Tetragonal ZrTi2Ru from first principles

The starting structure is a calculated one from the Alexandria database (agm001115169).

How was it computed?
Structure relaxed by r2SCAN in our DFT code. Relaxed separately: PBEsol (our DFT code).

Computing times, on virtual CPUs of a shared AMD EPYC server
Method | k-points | One run
r2SCAN (our DFT code) | 12×12×6 | 39 s on 1 CPU
PBEsol (our DFT code) | 12×12×6 | 28 s on 1 CPU
r2SCAN+rVV10 (VASP) | 12×12×6 | not given
TM (VASP) | 12×12×6 | not given
HSE06 (our DFT code) | 10×10×5 | 34 s on 4 CPUs
HISS (our DFT code) | 10×10×5 | 38 s on 4 CPUs
RPA@r2SCAN (VASP) | n/a | not given
One run is the wall time to compute the 4-atom cell from scratch, at fixed geometry with those k-points, plus any analysis of its bands, orbitals and charges, which differs between methods. The RPA's time for a cell covers about twenty starts of its program, on the primitive cell and several k-meshes, which count as one run.

The plasma energy is the unscreened one, from the bands' slopes on the Fermi surface, which was sampled on a fine grid of its own, and not on the k-mesh. It is not the plasmon's energy, which is shifted by transitions between bands. Among metals that have been measured, Drude fits to optical data mostly come within 10% of such values for simple and noble metals. They are up to about 40% lower for transition metals and their compounds, and lower still for strongly correlated ones. The mean over directions is a root mean square. The resistivity is only the part that phonons cause in a perfect, ordered crystal, by the Boltzmann equation with harmonic phonons and no thermal expansion. In tests, half of 74 compounds measured 1.1 to 2 times r2SCAN's value, or 1.2 to 2.1 times PBEsol's, in part from their defects. A quarter measured more, carbides often several times as much, and a few about a third less than was computed. The mean over directions is the inverse of the mean conductivity, and is near a polycrystal's value.

Where are the atoms?
data_ZrTi2Ru
_symmetry_space_group_name_H-M 'P4/mmm'
_symmetry_Int_Tables_number 123
_cell_length_a 3.103
_cell_length_b 3.103
_cell_length_c 7.105
_cell_angle_alpha 90
_cell_angle_beta 90
_cell_angle_gamma 90
loop_
_atom_site_label
_atom_site_fract_x
_atom_site_fract_y
_atom_site_fract_z
Ti1 0.5 0.5 0.2898
Zr1 0 0 0
Ru1 0 0 0.5

What does the calculation predict?
Property | Method and value
Formation energy (eV/atom) | r2SCAN gives −0.385, PBEsol gives −0.361
Volume per atom (Å³) | r2SCAN gives 17.11, PBEsol gives 16.56
Resistivity from phonons at 300 K (mean over directions), in μΩ cm | r2SCAN gives 29.3, PBEsol gives 22.7
Drude plasma energy (mean over directions), in eV | r2SCAN gives 4.44, PBEsol gives 4.66

It has no band gap in r2SCAN, and the states at the Fermi level are mainly Ti d and Zr d. It has none in HSE06 or HISS either.

What is known of its stability?
At 0 K, r2SCAN finds no imaginary vibration in a supercell of 128 atoms. The RPA's numerical error is about 5 meV per atom in a crystal with a clear gap and 15 in one without, or at times three times that, so it doesn't resolve smaller differences. In RPA@r2SCAN (VASP), at the r2SCAN geometry, this crystal's formation energy from the elements is −0.324 eV/atom.